Relaxed structures: Ba3SrNb2O9

In Ba3SrNb2O9, one Nb atom in 4 was replaced by Mo or W. All runs used one cell of 30 atoms, in which the atoms and the lattice relaxed.

Ba3SrNb2O9 (P-3m1), relaxed in PBE (Quantum ESPRESSO):
{"group": "P-3m1", "cell": {"a": 5.995, "c": 7.759}, "sites": [["Ba", "1a", 0, 0, 0], ["Ba", "2d", "1/3", "2/3", 0.2874], ["Nb", "2d", "1/3", "2/3", 0.8306], ["O", "3e", 0, 0.5, 0], ["O", "6i", 0.1766, 0.3532, 0.7038], ["Sr", "1b", 0, 0, 0.5]]}

Mo substituting for Nb in Ba3SrNb2O9 (P-3m1), 1 in 4, spin-polarized, relaxed in PBE (Quantum ESPRESSO):
30
Lattice="5.9849 0 0 -2.9924 5.183 0 0 0 15.4303" pbc="T T T"
Ba 0 0 0.014
O -1.495 2.592 0.015
O 1.495 2.592 0.015
O 0 5.182 0.015
Nb 0 3.455 1.323
Ba 2.992 1.728 2.264
O 0 1.832 2.317
O -1.406 4.267 2.317
O 1.406 4.267 2.317
Sr 0 0 3.886
O 1.609 0.929 5.434
O 4.376 0.929 5.434
O 2.992 3.325 5.434
Ba 0 3.455 5.45
Mo 2.992 1.728 6.439
Ba 0 0 7.71
O 2.992 0.007 7.678
O 1.502 2.588 7.678
O 4.483 2.588 7.678
Nb 0 3.455 8.985
Ba 2.992 1.728 9.915
O 0 1.828 9.976
O -1.409 4.269 9.976
O 1.409 4.269 9.976
Sr 0 0 11.563
O 1.584 0.915 13.147
O 4.401 0.915 13.147
O 2.992 3.354 13.147
Ba 0 3.455 13.208
Nb 2.992 1.728 14.134

W substituting for Nb in Ba3SrNb2O9 (P-3m1), 1 in 4, spin-polarized, relaxed in PBE (Quantum ESPRESSO):
30
Lattice="5.9895 0 0 -2.9948 5.1871 0 0 0 15.3661" pbc="T T T"
Ba 0 0 0.013
O 2.995 0 0.013
O -1.497 2.594 0.013
O 1.497 2.594 0.013
Nb 0 3.458 1.313
Ba 2.995 1.729 2.273
O 0 1.838 2.319
O -1.403 4.268 2.319
O 1.403 4.268 2.319
Sr 0 0 3.87
O 1.614 0.932 5.403
O 4.375 0.932 5.403
O 2.995 3.323 5.403
Ba 0 3.458 5.36
W 2.995 1.729 6.444
O 2.995 0.04 7.642
O 1.532 2.573 7.642
O 4.457 2.573 7.642
Ba 0 0 7.691
Nb 0 3.458 8.94
O 0 1.83 9.935
O -1.41 4.272 9.935
O 1.41 4.272 9.935
Ba 2.995 1.729 9.965
Sr 0 0 11.512
O 1.59 0.918 13.077
O 4.4 0.918 13.077
O 2.995 3.351 13.077
Ba 0 3.458 13.134
Nb 2.995 1.729 14.077
